Computed properties of Cs2MnPtI6 (P-3m1)

Cs2MnPtI6 was modelled from Cs2MnNiI6 (P-3m1; itself made from CsMnI3 by substitution) by replacing Ni by Pt.

Method
We optimised the atoms and lattice with plane-wave PBE in VASP, keeping the symmetry. For comparison we relaxed it with the machine-learned potential PET-OMat-S.

Computing times, on virtual CPUs of a shared server
Method | k-points | One run
PBE (VASP) | 5×5×5 | 5.1 min on 12 CPUs
PET-OMat-S | n/a | under 1 s on 1 CPU
One run is the wall time to compute the 10-atom cell from scratch, at fixed geometry with those k-points, plus any analysis of its bands, orbitals and charges, which differs between methods.

A machine-learned potential finds that this structure, once disturbed, distorts and gains at least 85 meV per atom. Spin-orbit coupling is left out of the properties listed below, though the crystal holds I and Pt. The formation energy's elemental references include the I2 molecule and antiferromagnetic fcc Mn. The spins were started parallel, and another order may lie lower.

Structure
data_Cs2MnPtI6
_symmetry_space_group_name_H-M 'P-3m1'
_symmetry_Int_Tables_number 164
_cell_length_a 8.307
_cell_length_b 8.307
_cell_length_c 6.939
_cell_angle_alpha 90
_cell_angle_beta 90
_cell_angle_gamma 120
loop_
_atom_site_label
_atom_site_fract_x
_atom_site_fract_y
_atom_site_fract_z
Mn1 0 0 0.5
Pt1 0 0 0
I1 0.1595 0.319 0.245
Cs1 0.6667 0.3333 0.2397

Properties
Property | Method and value
Band gap (eV) | PBE gives 0.05
Formation energy (eV/atom) | PBE gives −0.846, PET-OMat-S gives −0.858
Spin moment per atom (μB) | PBE gives 0.31
Volume per atom (Å³) | PBE gives 41.47, PET-OMat-S gives 41.38

The PBE gap is so narrow that the bands may be crossed or inverted.

Stability
At 0 K, PET-OMat-S finds a vibration that is very soft or unstable.